Orthorhombic TiNb2N3 from first principles

The starting structure is that of NbN (P6_3/mmc), with 1/3 of the Nb replaced by Ti in one ordered arrangement.

r2SCAN: meta-GGA DFT (our DFT code), gave the structure
PBEsol: plane-wave DFT (our DFT code), relaxed for itself
PET-OMAD-S: machine-learned potential, relaxed for itself

Computing times, on virtual CPUs of a shared Intel Xeon (Granite Rapids) server
Method | k-points | One run
r2SCAN (our DFT code) | 11×6×11 | 84 s on 4 CPUs
r2SCAN (VASP) | 11×6×11 | not given
PBEsol (our DFT code) | 11×6×11 | 85 s on 2 CPUs
r2SCAN (our DFT code, second run) | 11×6×11 | 2.1 min on 2 CPUs
PET-OMAD-S | n/a | under 1 s on 1 CPU
One run is the wall time to compute the 12-atom cell from scratch, at fixed geometry with those k-points, plus any analysis of its bands, orbitals and charges, which differs between methods.

The density of states is a broadened average over interpolated bands, and can be 20% or more from the value at the Fermi level itself.

The crystal is orthorhombic (Cmcm). Its primitive cell in extended XYZ format, in Å:
12
Lattice="2.9626 0 0 0 0 5.4223 1.4813 -7.6828 0" pbc="T T T"
N 1.481 -2.547 0.003
N 1.481 -2.547 2.708
N 2.963 -5.136 5.419
N 2.963 -5.136 2.714
N 0 0 0
N 0 0 2.711
Ti 1.481 -0.831 1.356
Ti 2.963 -6.852 4.067
Nb 2.963 -3.412 1.356
Nb 2.963 -1.672 4.067
Nb 1.481 -6.011 1.356
Nb 1.481 -4.271 4.067

At 0 K, PBEsol finds no imaginary vibration at the zone centre.

Property | r2SCAN | PBEsol | PET-OMAD-S
Formation energy (eV/atom) | −1.472 | −1.482 | −1.527
Volume per atom (Å³) | 10.28 | 10.08 | 10.07
Bulk modulus (GPa) | n/a | 325 | 281
Density of states within 0.4 eV of E_F (states/eV per atom) | 0.37 | 0.37 | n/a
Shear modulus (GPa) | n/a | 191 | 155
Debye temperature from elasticity (K) | n/a | 769 | 695
Highest phonon at Γ (cm⁻¹) | n/a | 693 | 696

It has no band gap in r2SCAN, and the states at the Fermi level are mainly Nb d and Ti d.